ScTlSeS (P21/m)

This crystal was derived from ErTlTe2 (R-3m) by replacing Te by Se, then replacing Er by Sc, then making a 2 + 2 superlattice of Se and S (10-10) planes (on the ordered crystal's own axes).

Structure relaxed by PBEsol in the program Quantum ESPRESSO. Also run on that structure: the hybrid HSEsol (VASP). Relaxed separately: the machine-learned potential PET-OMat-S.

Computing times, on virtual CPUs of a shared server
Method | k-points | One run
PBEsol (Quantum ESPRESSO) | 7×3×2 | 3.5 min on 8 CPUs
SCAN (VASP) | 7×3×2 | not given
HSEsol (VASP) | 4×2×1 | not given
PET-OMat-S | n/a | under 1 s on 1 CPU
One run is the wall time to compute the 16-atom cell from scratch, at fixed geometry with those k-points, plus any analysis of its bands, orbitals and charges, which differs between methods.

The HSEsol k-mesh misses a band edge, which was reached by a step of 0.49 eV along the PBEsol bands. Spin-orbit coupling is left out of the properties listed below, though the crystal holds Tl. The formation energy's elemental references include the S8 molecule.

The crystal is monoclinic (P21/m). Its primitive cell in POSCAR format:
ScTlSeS
1.0
-3.817 0 0
0 -7.4647 -4.3581
0 -7.5352 8.8347
S Se Sc Tl
4 4 4 4
Direct
0 0.4547 0.7217
0.5 0.7024 0.4812
0 0.5476 0.2688
0.5 0.7953 0.0283
0 0.9739 0.2393
0.5 0.2247 0.9792
0 0.0253 0.7708
0.5 0.2761 0.5107
0 0.9978 0.0046
0 0.5017 0.4958
0.5 0.2522 0.7454
0.5 0.7483 0.2542
0 0.9849 0.5046
0 0.5159 0.9985
0.5 0.2651 0.2454
0.5 0.7341 0.7515

Method | Band gap (eV) | Formation energy (eV/atom) | Volume per atom (Å³) | Bulk modulus (GPa)
PBEsol | 0.47 | −1.327 | 23.57 | n/a
HSEsol | 1.00 | n/a | n/a | n/a
PET-OMat-S | n/a | −1.317 | 25.10 | 45

In PBEsol the gap is indirect; the valence edge is mainly Se p and S p.

At 0 K, PET-OMat-S finds no imaginary vibration in a supercell of 32 atoms.